Relaxed structures: SrNiCuSi

Films of SrNiCuSi with (11-20) faces were cut to different thicknesses. Each has the bulk's composition, and bare surfaces. The in-plane lattice was held at the bulk's, and all atoms relaxed.

The (11-20) surface of SrNiCuSi (R3m), 4.0 Å film, relaxed in r2SCAN:
8
Lattice="5.7991 0.0092 0 -2.8469 6.4223 0 0 0 15.0172" pbc="T T F"
Sr 4.372 3.131 6.395
Cu 1.305 4.468 6.408
Si 2.794 0.018 6.64
Ni 1.618 1.978 6.586
Si 1.371 3.229 8.377
Ni 0.194 5.19 8.431
Cu 2.728 1.257 8.61
Sr 2.949 6.342 8.622

The (11-20) surface of SrNiCuSi (R3m), 4.0 Å film, relaxed in PBEsol:
8
Lattice="5.7477 0.0002 0 -2.8316 6.3878 0 0 0 15.0172" pbc="T T F"
Sr 4.326 3.108 6.437
Cu 1.3 4.443 6.409
Si 2.774 0.012 6.636
Ni 1.584 1.958 6.581
Si 1.359 3.206 8.381
Ni 0.169 5.152 8.436
Cu 2.716 1.25 8.608
Sr 2.91 6.302 8.58

The (11-20) surface of SrNiCuSi (R3m), 6.1 Å film, relaxed in r2SCAN:
12
Lattice="5.7991 0.0092 0 -2.8469 6.4223 0 0 0 17.0343" pbc="T T F"
Sr 4.387 3.146 6.151
Cu 1.24 4.43 6.514
Ni 1.712 2.033 6.643
Si -0.036 6.417 6.561
Cu 2.91 1.267 8.517
Si 1.197 3.16 8.517
Ni 0.044 5.191 8.517
Sr 2.968 6.382 8.517
Ni 1.712 2.033 10.392
Cu 1.24 4.43 10.52
Si -0.036 6.417 10.473
Sr 4.387 3.146 10.884

The (11-20) surface of SrNiCuSi (R3m), 6.1 Å film, relaxed in PBEsol:
12
Lattice="5.7477 0.0002 0 -2.8316 6.3878 0 0 0 17.0343" pbc="T T F"
Sr 4.343 3.119 6.215
Cu 1.238 4.407 6.519
Ni 1.677 2.01 6.635
Si -0.052 6.378 6.571
Cu 2.897 1.271 8.517
Si 1.189 3.131 8.517
Ni 0.026 5.152 8.517
Sr -2.812 6.346 8.517
Ni 1.677 2.01 10.4
Cu 1.238 4.407 10.516
Si -0.052 6.378 10.464
Sr 4.343 3.119 10.819

The (11-20) surface of SrNiCuSi (R3m), 8.1 Å film, relaxed in r2SCAN:
16
Lattice="5.7991 0.0092 0 -2.8469 6.4223 0 0 0 19.0515" pbc="T T F"
Sr 4.383 3.134 6.108
Cu 1.218 4.437 6.499
Si 2.82 0.027 6.579
Ni 1.741 2.037 6.62
Sr 2.964 6.399 8.365
Si 1.282 3.144 8.488
Ni 0.128 5.208 8.534
Cu 2.795 1.227 8.613
Cu 1.372 4.438 10.438
Ni 1.552 1.996 10.517
Si -0.141 6.355 10.563
Sr 4.387 3.188 10.686
Ni 0.318 5.248 12.431
Si 1.396 3.238 12.473
Cu 2.641 1.225 12.552
Sr 2.96 6.345 12.944

The (11-20) surface of SrNiCuSi (R3m), 8.1 Å film, relaxed in PBEsol:
16
Lattice="5.7477 0.0002 0 -2.8316 6.3878 0 0 0 19.0515" pbc="T T F"
Sr 4.337 3.114 6.194
Cu 1.222 4.413 6.502
Si 2.794 0.018 6.586
Ni 1.699 2.013 6.621
Sr -2.819 6.361 8.382
Si 1.263 3.121 8.498
Ni 0.107 5.166 8.536
Cu 2.787 1.225 8.61
Cu 1.372 4.419 10.441
Ni 1.523 1.972 10.515
Si -0.153 6.315 10.554
Sr -1.403 3.167 10.669
Ni 0.283 5.207 12.431
Cu 2.638 1.219 12.549
Si 1.378 3.212 12.466
Sr 2.921 6.308 12.857

The (11-20) surface of SrNiCuSi (R3m), 10.1 Å film, relaxed in r2SCAN:
20
Lattice="5.7991 0.0092 0 -2.8469 6.4223 0 0 0 21.0686" pbc="T T F"
Sr 4.404 3.142 6.064
Cu 1.232 4.426 6.508
Si 2.853 0.033 6.584
Ni 1.763 2.058 6.625
Sr 2.96 6.403 8.312
Si 1.295 3.154 8.535
Ni 0.145 5.2 8.538
Cu 2.794 1.23 8.603
Ni 1.552 1.981 10.534
Sr 4.349 3.214 10.534
Cu 1.302 4.433 10.534
Si -0.189 6.323 10.534
Cu 2.794 1.23 12.465
Si 1.295 3.154 12.534
Ni 0.145 5.2 12.531
Sr 2.96 6.403 12.757
Ni 1.763 2.058 14.444
Si 2.853 0.033 14.485
Cu 1.232 4.426 14.56
Sr 4.404 3.142 15.005

The (11-20) surface of SrNiCuSi (R3m), 10.1 Å film, relaxed in PBEsol:
20
Lattice="5.7477 0.0002 0 -2.8316 6.3878 0 0 0 21.0686" pbc="T T F"
Sr 4.356 3.116 6.158
Cu 1.235 4.403 6.519
Si 2.825 0.024 6.595
Ni 1.714 2.027 6.629
Sr 2.925 6.363 8.348
Si 1.275 3.13 8.54
Ni 0.123 5.163 8.543
Cu 2.788 1.231 8.604
Ni 1.536 1.964 10.534
Sr 4.31 3.194 10.534
Cu 1.3 4.414 10.534
Si -0.197 6.286 10.534
Cu 2.788 1.231 12.464
Si 1.275 3.13 12.528
Ni 0.123 5.163 12.525
Sr 2.925 6.363 12.721
Ni 1.714 2.027 14.44
Si 2.825 0.024 14.473
Cu 1.235 4.403 14.55
Sr 4.356 3.116 14.91
